Relaxed structures: Co2Cu

Films of Co2Cu with (001) faces were cut to different thicknesses. Each has the bulk's composition, and bare surfaces. Indices refer to the conventional cell of the ordered crystal (P2/m). On the cubic axes of the simpler crystal in which Co and Cu aren't told apart, (001) is of the type {111}. The in-plane lattice was held at the bulk's, and all atoms relaxed.

The (001) surface of Co2Cu (P2/m), 6.1 Å film, spin-polarized, relaxed in PBEsol:
6
Lattice="2.4543 0 0 0 4.3242 0 0 0 17.0435" pbc="T T F"
Cu 1.227 2.776 6.464
Co 0 0.618 6.613
Co 0 2.015 8.522
Co 1.227 4.177 8.522
Co 0 3.412 10.43
Cu 1.227 1.254 10.579

The (001) surface of Co2Cu (P2/m), 12.1 Å film, spin-polarized, relaxed in PBEsol:
12
Lattice="2.4543 0 0 0 4.3242 0 0 0 23.1041" pbc="T T F"
Cu 1.227 2.766 6.457
Co 0 0.605 6.622
Co 0 2.016 8.495
Co 1.227 4.152 8.537
Cu 1.227 1.271 10.534
Co 0 3.448 10.518
Co 0 0.436 12.586
Cu 1.227 2.612 12.57
Co 0 1.867 14.609
Co 1.227 4.055 14.568
Co 0 3.278 16.482
Cu 1.227 1.118 16.647

The (001) surface of Co2Cu (P2/m), 18.2 Å film, spin-polarized, relaxed in PBEsol:
18
Lattice="2.4543 0 0 0 4.3242 0 0 0 29.1647" pbc="T T F"
Cu 1.227 2.765 6.463
Co 0 0.604 6.629
Co 0 2.012 8.498
Co 1.227 4.148 8.542
Cu 1.227 1.268 10.538
Co 0 3.447 10.522
Co 0 0.439 12.597
Cu 1.227 2.619 12.564
Co 0 1.868 14.582
Co 1.227 4.03 14.582
Cu 1.227 1.117 16.6
Co 0 3.297 16.567
Co 0 0.289 18.643
Cu 1.227 2.468 18.626
Co 1.227 3.912 20.623
Co 0 1.725 20.667
Co 0 3.132 22.536
Cu 1.227 0.971 22.702
